Crystal record: Mn2PF (R-3m)

Mn2PF was built from Fe2PF (R-3m; itself made from NiO by substitution) by replacing Fe by Ni, then replacing Ni by Mn.

Method
VASP relaxed the cell in PBEsol, with PBE PAW potentials (F, P, Mn_pv), a 520 eV cutoff, Gaussian smearing of 0.1 eV.

Computing times, on virtual CPUs of a shared server
Method | k-points | One run
PBEsol (VASP) | 14×14×14 | 4.2 min on 6 CPUs
One run is the wall time to compute the 4-atom cell from scratch, at fixed geometry with those k-points, plus any analysis of its bands, orbitals and charges, which differs between methods.

The cell's proportions changed by 29% as it relaxed. A machine-learned potential finds that this structure, once disturbed, distorts and gains at least 145 meV per atom. The formation energy's elemental references include antiferromagnetic fcc Mn and orthorhombic P. The Fermi velocity is from interpolated bands, which at times puts it 10 to 20% too low. The density of states is a broadened average over interpolated bands, and can be 20% or more from the value at the Fermi level itself. Bulk Mn2PF was computed with parallel spins. At its relaxed geometry under PBEsol, the lower of two antiparallel starts ends about 75 meV per magnetic atom lower, so the moment, gap and stability given are not the ground state's.

Structure
The crystal is trigonal (R-3m). Its primitive cell in POSCAR format:
Mn2PF
1.0
1.6482 2.8547 0
-1.6482 2.8547 0
0 -1.9032 5.6533
F P Mn
1 1 2
Direct
0.5 0.5 0.5
0 0 0
0.2566 0.2566 0.7697
0.7434 0.7434 0.2303

Properties
Property | PBEsol
Formation energy (eV/atom) | −0.574
Spin moment per atom (μB) | 1.77
Volume per atom (Å³) | 13.30
Density of states at E_F (states/eV per atom) | 0.70
Mean Fermi velocity (10⁵ m/s) | 3.1

It has no band gap in PBEsol, and the states at the Fermi level are mainly Mn d. The machine-learned potential CHGNet 0.3.0 has no result, as it relaxes the crystal to another structure.